Relaxed structures: NaI

In NaI, a fraction x of the Na atoms was replaced by K. Every composition used one cell of 8 atoms with 4 of these sites, and the atoms and the lattice relaxed.

KNa3I4 (Pm-3m), relaxed in PBE (VASP):
{"group": "Pm-3m", "cell": {"a": 6.724}, "sites": [["I", "1b", 0.5, 0.5, 0.5], ["I", "3d", 0, 0, 0.5], ["K", "1a", 0, 0, 0], ["Na", "3c", 0, 0.5, 0.5]]}

KNaI2 (P4/mmm), relaxed in PBEsol (Quantum ESPRESSO):
{"group": "P4/mmm", "cell": {"a": 4.763, "c": 6.734}, "sites": [["I", "1b", 0, 0, 0.5], ["I", "1c", 0.5, 0.5, 0], ["K", "1a", 0, 0, 0], ["Na", "1d", 0.5, 0.5, 0.5]]}

KI (Fm-3m), relaxed in PBEsol (Quantum ESPRESSO):
{"group": "Fm-3m", "cell": {"a": 6.983}, "sites": [["I", "4b", 0, 0, 0.5], ["K", "4a", 0, 0, 0]]}
